Relaxed structures: Pb2HfZrO6

In Pb2HfZrO6, every Pb atom was replaced by Sr, Sn or Ba. Each began in the structure of Pb2HfZrO6, and the atoms and the lattice relaxed within its symmetry.

Pb2HfZrO6 (P4/mmm), unstable to distortion according to a learned potential, relaxed in LAK (VASP):
{"group": "P4/mmm", "cell": {"a": 4.169, "c": 8.341}, "sites": [["Hf", "1c", 0.5, 0.5, 0], ["O", "2e", 0, 0.5, 0.5], ["O", "2f", 0, 0.5, 0], ["O", "2h", 0.5, 0.5, 0.2476], ["Pb", "2g", 0, 0, 0.248], ["Zr", "1d", 0.5, 0.5, 0.5]]}

Sr2HfZrO6 (P4/mmm), unstable to distortion according to a learned potential, relaxed in LAK (VASP):
{"group": "P4/mmm", "cell": {"a": 4.152, "c": 8.307}, "sites": [["Hf", "1c", 0.5, 0.5, 0], ["O", "2e", 0, 0.5, 0.5], ["O", "2f", 0, 0.5, 0], ["O", "2h", 0.5, 0.5, 0.2478], ["Sr", "2g", 0, 0, 0.2481], ["Zr", "1d", 0.5, 0.5, 0.5]]}

Sn2HfZrO6 (P4/mmm), unstable to distortion according to a learned potential, relaxed in r2SCAN (our DFT code):
{"group": "P4/mmm", "cell": {"a": 4.134, "c": 8.27}, "sites": [["Hf", "1c", 0.5, 0.5, 0], ["O", "2e", 0, 0.5, 0.5], ["O", "2f", 0, 0.5, 0], ["O", "2h", 0.5, 0.5, 0.2487], ["Sn", "2g", 0, 0, 0.2489], ["Zr", "1d", 0.5, 0.5, 0.5]]}

Sn2HfZrO6 (P4/mmm), unstable to distortion according to a learned potential, relaxed in LAK (VASP):
{"group": "P4/mmm", "cell": {"a": 4.164, "c": 8.332}, "sites": [["Hf", "1c", 0.5, 0.5, 0], ["O", "2e", 0, 0.5, 0.5], ["O", "2f", 0, 0.5, 0], ["O", "2h", 0.5, 0.5, 0.2475], ["Sn", "2g", 0, 0, 0.2478], ["Zr", "1d", 0.5, 0.5, 0.5]]}

Ba2HfZrO6 (P4/mmm), relaxed in LAK (VASP):
{"group": "P4/mmm", "cell": {"a": 4.218, "c": 8.437}, "sites": [["Ba", "2g", 0, 0, 0.2485], ["Hf", "1c", 0.5, 0.5, 0], ["O", "2e", 0, 0.5, 0.5], ["O", "2f", 0, 0.5, 0], ["O", "2h", 0.5, 0.5, 0.2476], ["Zr", "1d", 0.5, 0.5, 0.5]]}

Sn2HfZrO6 (P4/mmm), held on the lattice of Pb2HfZrO6, relaxed in r2SCAN (our DFT code):
{"group": "P4/mmm", "cell": {"a": 4.145, "c": 8.293}, "sites": [["Hf", "1c", 0.5, 0.5, 0], ["O", "2e", 0, 0.5, 0.5], ["O", "2f", 0, 0.5, 0], ["O", "2h", 0.5, 0.5, 0.2486], ["Sn", "2g", 0, 0, 0.2488], ["Zr", "1d", 0.5, 0.5, 0.5]]}

Sn2HfZrO6 (P4/mmm), held on the lattice of Pb2HfZrO6, relaxed in PBEsol (our DFT code):
{"group": "P4/mmm", "cell": {"a": 4.13, "c": 8.261}, "sites": [["Hf", "1c", 0.5, 0.5, 0], ["O", "2e", 0, 0.5, 0.5], ["O", "2f", 0, 0.5, 0], ["O", "2h", 0.5, 0.5, 0.249], ["Sn", "2g", 0, 0, 0.2492], ["Zr", "1d", 0.5, 0.5, 0.5]]}

Sn2HfZrO6 (P4/mmm), held on the lattice of Pb2HfZrO6, relaxed in LAK (VASP):
{"group": "P4/mmm", "cell": {"a": 4.169, "c": 8.341}, "sites": [["Hf", "1c", 0.5, 0.5, 0], ["O", "2e", 0, 0.5, 0.5], ["O", "2f", 0, 0.5, 0], ["O", "2h", 0.5, 0.5, 0.2475], ["Sn", "2g", 0, 0, 0.2477], ["Zr", "1d", 0.5, 0.5, 0.5]]}
